Crystal record: Cd4SnGeSi2N8 (P1)

Cd4SnGeSi2N8 was modelled from Zn2GeSiN4 (Pc; itself made from ZnGeN2 by substitution) by replacing 50% of the Ge by Sn in an ordered pattern, then replacing Zn by Cd.

Method
VASP relaxed the cell in PBEsol, with PBE PAW potentials (N, Si, Ge_d, Cd, Sn_d), a 520 eV cutoff, Gaussian smearing of 0.02 eV. That geometry also served for the hybrid HSE06@PBE (GPAW).

Computing times, on virtual CPUs of a shared server
Method | k-points | One run
PBEsol (VASP) | 5×4×5 | not given
HSE06@PBE (GPAW) | 3×2×3 | 4.2 min on 6 CPUs
One run is the wall time to compute the 16-atom cell from scratch, at fixed geometry with those k-points, plus any analysis of its bands, orbitals and charges, which differs between methods.

The HSE06@PBE k-mesh misses a band edge, which was reached by a step of 0.17 eV along the PBEsol bands.

Properties
Method | Band gap (eV) | Formation energy (eV/atom) | Volume per atom (Å³)
PBEsol | 1.06 | −0.316 | 13.00
HSE06@PBE | 2.18 | n/a | n/a

In PBEsol the gap is indirect; the valence edge is mainly N p; the conduction edge is mainly N s and Cd s.

Stability
At 0 K, the machine-learned potential PET-OMAD-S finds no imaginary vibration in a supercell of 32 atoms.

Structure
The crystal is triclinic, P1 (No. 1), with a = 5.424 Å, b = 5.588 Å, c = 6.862 Å, α = 89.7°, β = 90.0°, γ = 90.0°. Its sites are N (0.592, 0.582, 0.902), (0.084, 0.375, 0.574), (0.083, 0.874, 0.423), (0.592, 0.118, 0.118), (0.682, 0.558, 0.341), (0.678, 0.063, 0.637), (0.123, 0.963, 0.835), (0.160, 0.469, 0.168); Si (0.996, 0.070, 0.616), (0.003, 0.570, 0.378); Cd (0.006, 0.569, 0.868), (0.493, 0.912, 0.382), (0.498, 0.420, 0.612), (0.005, 0.085, 0.138); Sn (0.498, 0.935, 0.874); Ge (0.503, 0.435, 0.135).